Relaxed structures: Mg2TiSiN4

The Si and Ti atoms of Mg2TiSiN4 were arranged in different patterns on the sites that they share. All patterns used one cell of 16 atoms with 4 of these sites, and the atoms and the lattice relaxed.

Mg2TiSiN4 (Pmn21), relaxed in TM (VASP):
{"group": "Pmn2_1", "cell": {"a": 6.4, "b": 5.697, "c": 5.035}, "sites": [["Mg", "4b", 0.2483, 0.8304, 0.9992], ["N", "2a", 0, 0.3488, 0.3589], ["N", "2a", 0, 0.6208, 0.8834], ["N", "4b", 0.2331, 0.1881, 0.9183], ["Si", "2a", 0, 0.3337, 0.0113], ["Ti", "2a", 0, 0.6544, 0.5046]]}

Mg2TiSiN4 (Pmc21), relaxed in PBEsol (VASP):
{"group": "Pmc2_1", "cell": {"a": 6.424, "b": 5.72, "c": 4.955}, "sites": [["Mg", "4c", 0.2367, 0.3301, 0.0052], ["N", "2a", 0, 0.1206, 0.8692], ["N", "2b", 0.5, 0.1489, 0.8988], ["N", "4c", 0.231, 0.3105, 0.4336], ["Si", "2a", 0, 0.1549, 0.5193], ["Ti", "2b", 0.5, 0.1648, 0.5139]]}

Mg2TiSiN4 (Pmc21), relaxed in r2SCAN (VASP):
{"group": "Pmc2_1", "cell": {"a": 6.422, "b": 5.71, "c": 4.963}, "sites": [["Mg", "4c", 0.2358, 0.3301, 0.0059], ["N", "2a", 0, 0.12, 0.8679], ["N", "2b", 0.5, 0.1509, 0.9004], ["N", "4c", 0.2297, 0.3108, 0.4324], ["Si", "2a", 0, 0.1546, 0.5194], ["Ti", "2b", 0.5, 0.1651, 0.5144]]}

Mg2TiSiN4 (Pmc21), relaxed in TM (VASP):
{"group": "Pmc2_1", "cell": {"a": 6.446, "b": 5.729, "c": 4.93}, "sites": [["Mg", "4c", 0.2354, 0.3306, 0.0038], ["N", "2a", 0, 0.1205, 0.8701], ["N", "2b", 0.5, 0.1523, 0.9037], ["N", "4c", 0.2291, 0.3112, 0.4332], ["Si", "2a", 0, 0.1548, 0.519], ["Ti", "2b", 0.5, 0.1655, 0.5119]]}

Mg2TiSiN4 (Pm), relaxed in HSE06 (VASP):
{"group": "Pm", "cell": {"a": 5.094, "b": 3.125, "c": 5.731, "beta": 90.44}, "sites": [["Mg", "1b", 0.487, 0.5, 0.8413], ["Mg", "1b", 0.9879, 0.5, 0.1802], ["N", "1a", 0.1086, 0, 0.3918], ["N", "1a", 0.6363, 0, 0.6585], ["N", "1b", 0.0706, 0.5, 0.8161], ["N", "1b", 0.5735, 0.5, 0.1894], ["Si", "1a", 0.9764, 0, 0.6718], ["Ti", "1a", 0.4809, 0, 0.3591]]}

Mg2TiSiN4 (Pm), relaxed in PBEsol (VASP):
{"group": "Pm", "cell": {"a": 5.1, "b": 3.129, "c": 5.745, "beta": 90.48}, "sites": [["Mg", "1b", 0.4864, 0.5, 0.8411], ["Mg", "1b", 0.9881, 0.5, 0.1803], ["N", "1a", 0.1086, 0, 0.3915], ["N", "1a", 0.6356, 0, 0.6588], ["N", "1b", 0.0706, 0.5, 0.817], ["N", "1b", 0.5739, 0.5, 0.1885], ["Si", "1a", 0.9767, 0, 0.6722], ["Ti", "1a", 0.4813, 0, 0.3587]]}

Mg2TiSiN4 (Pm), relaxed in r2SCAN (VASP):
{"group": "Pm", "cell": {"a": 5.101, "b": 3.132, "c": 5.74, "beta": 90.42}, "sites": [["Mg", "1b", 0.4869, 0.5, 0.8415], ["Mg", "1b", 0.9878, 0.5, 0.1798], ["N", "1a", 0.1065, 0, 0.391], ["N", "1a", 0.6362, 0, 0.6605], ["N", "1b", 0.0715, 0.5, 0.8161], ["N", "1b", 0.5749, 0.5, 0.188], ["Si", "1a", 0.9763, 0, 0.672], ["Ti", "1a", 0.4812, 0, 0.3591]]}

Mg2TiSiN4 (Pm), relaxed in TM (VASP):
{"group": "Pm", "cell": {"a": 5.099, "b": 3.13, "c": 5.752, "beta": 90.48}, "sites": [["Mg", "1b", 0.4861, 0.5, 0.8415], ["Mg", "1b", 0.9881, 0.5, 0.1792], ["N", "1a", 0.1057, 0, 0.3909], ["N", "1a", 0.6357, 0, 0.6616], ["N", "1b", 0.0718, 0.5, 0.8166], ["N", "1b", 0.5756, 0.5, 0.1867], ["Si", "1a", 0.9766, 0, 0.6722], ["Ti", "1a", 0.4816, 0, 0.3594]]}
